Relaxed structures: SnGe2Se3

Biaxial strain was applied to SnGe2Se3 in the (010) plane. Positive strain is tensile. Indices refer to the conventional cell of the ordered crystal (C2/m). On the cubic axes of the simpler crystal in which Ge and Sn aren't told apart, (010) is of the type {110}. The atoms and the rest of the lattice relaxed, so that the only stress is the imposed one.

SnGe2Se3 (C2/m), +0.75% biaxial strain in the (010) plane, relaxed in PBE:
{"group": "C2/m", "cell": {"a": 21.442, "b": 4.079, "c": 7.189, "beta": 109.39}, "sites": [["Ge", "2b", 0, 0.5, 0], ["Ge", "2c", 0, 0, 0.5], ["Ge", "4i", 0.1685, 0, 0.9933], ["Se", "4i", 0.0785, 0, 0.2408], ["Se", "4i", 0.08, 0.5, 0.7507], ["Se", "4i", 0.247, 0.5, 0.2251], ["Sn", "4i", 0.162, 0.5, 0.4991]]}

SnGe2Se3 (C2/m), +1.5% biaxial strain in the (010) plane, relaxed in PBE:
{"group": "C2/m", "cell": {"a": 21.601, "b": 4.065, "c": 7.243, "beta": 109.39}, "sites": [["Ge", "2b", 0, 0.5, 0], ["Ge", "2c", 0, 0, 0.5], ["Ge", "4i", 0.17, 0, 0.992], ["Se", "4i", 0.0779, 0, 0.2416], ["Se", "4i", 0.0802, 0.5, 0.7501], ["Se", "4i", 0.2475, 0.5, 0.2245], ["Sn", "4i", 0.1606, 0.5, 0.4989]]}

SnGe2Se3 (C2/m), +2.25% biaxial strain in the (010) plane, relaxed in PBE:
{"group": "C2/m", "cell": {"a": 21.761, "b": 4.051, "c": 7.296, "beta": 109.39}, "sites": [["Ge", "2b", 0, 0.5, 0], ["Ge", "2c", 0, 0, 0.5], ["Ge", "4i", 0.1717, 0, 0.9908], ["Se", "4i", 0.0771, 0, 0.2426], ["Se", "4i", 0.0804, 0.5, 0.7494], ["Se", "4i", 0.248, 0.5, 0.2237], ["Sn", "4i", 0.159, 0.5, 0.4989]]}

SnGe2Se3 (C2/m), +2.25% biaxial strain in the (010) plane, other dimensions held, relaxed in PBE:
{"group": "C2/m", "cell": {"a": 21.761, "b": 4.095, "c": 7.296, "beta": 109.39}, "sites": [["Ge", "2b", 0, 0.5, 0], ["Ge", "2c", 0, 0, 0.5], ["Ge", "4i", 0.1722, 0, 0.9916], ["Se", "4i", 0.0771, 0, 0.243], ["Se", "4i", 0.0803, 0.5, 0.7492], ["Se", "4i", 0.2481, 0.5, 0.2235], ["Sn", "4i", 0.1584, 0.5, 0.4987]]}
